Monoclinic InGa2Al2N5 from first principles

The starting structure is that of GaN (F-43m), with 2/5 of the Ga replaced by Al and 1/5 of the Ga replaced by In in one ordered arrangement.

How was it computed?
PBEsol: plane-wave DFT (Quantum ESPRESSO), gave the structure
SevenNet-0: machine-learned potential, relaxed for itself

Computing times, on virtual CPUs of a shared server
Method | k-points | One run
PBEsol (Quantum ESPRESSO) | 8×6×8 | 3.7 min on 8 CPUs
r2SCAN (GPAW) | 8×6×8 | not given
SevenNet-0 | n/a | under 1 s on 1 CPU
One run is the wall time to compute the 10-atom cell from scratch, at fixed geometry with those k-points, plus any analysis of its bands, orbitals and charges, which differs between methods.

Where are the atoms?
The crystal is monoclinic (Cm). Its primitive cell in JSON:
{"lattice_angstrom": [[0.0, 3.2045, 0.0], [-1.233, 0.0, 4.3602], [7.1439, -1.6022, 4.3756]], "species": ["N", "N", "N", "N", "N", "Al", "Al", "Ga", "Ga", "In"], "fractional": [[0.5112, 0.2326, 0.0223], [0.8976, 0.904, 0.7952], [0.2908, 0.4374, 0.5816], [0.7, 0.0521, 0.4], [0.1004, 0.6305, 0.2008], [0.7952, 0.2063, 0.5905], [0.6035, 0.3939, 0.207], [0.0047, 0.994, 0.0093], [0.197, 0.8018, 0.394], [0.3997, 0.5972, 0.7993]]}

Al has 4 N at 1.88 to 1.92 Å; In has 4 N at 2.12 to 2.14 Å; Ga has 4 N at 1.94 to 1.98 Å.

What is known of its stability?
At 0 K, SevenNet-0 finds no imaginary vibration in a supercell of 80 atoms.

What does the calculation predict?
Property | PBEsol | SevenNet-0
Formation energy (eV/atom) | −0.811 | −0.742
Bulk modulus (GPa) | n/a | 174